Relaxed structures: In3AlAs3Sb

In In3AlAs3Sb, every Sb atom was replaced by P or Bi. Each began in the structure of In3AlAs3Sb, and the atoms and the lattice relaxed within its symmetry.

In3AlAs3P (R3m), relaxed in PBEsol (VASP):
{"group": "R3m", "cell": {"a": 4.196, "c": 41.111}, "sites": [["Al", "3a", 0, 0, 0.8108], ["As", "3a", 0, 0, 0.0026], ["As", "3a", 0, 0, 0.2492], ["As", "3a", 0, 0, 0.4951], ["In", "3a", 0, 0, 0.0665], ["In", "3a", 0, 0, 0.313], ["In", "3a", 0, 0, 0.5594], ["P", "3a", 0, 0, 0.7534]]}

In3AlAs3Bi (R3m), relaxed in PBEsol (VASP):
{"group": "R3m", "cell": {"a": 4.324, "c": 43.051}, "sites": [["Al", "3a", 0, 0, 0.8183], ["As", "3a", 0, 0, 0.2491], ["As", "3a", 0, 0, 0.5002], ["As", "3a", 0, 0, 0.9973], ["Bi", "3a", 0, 0, 0.7546], ["In", "3a", 0, 0, 0.0581], ["In", "3a", 0, 0, 0.3104], ["In", "3a", 0, 0, 0.5621]]}
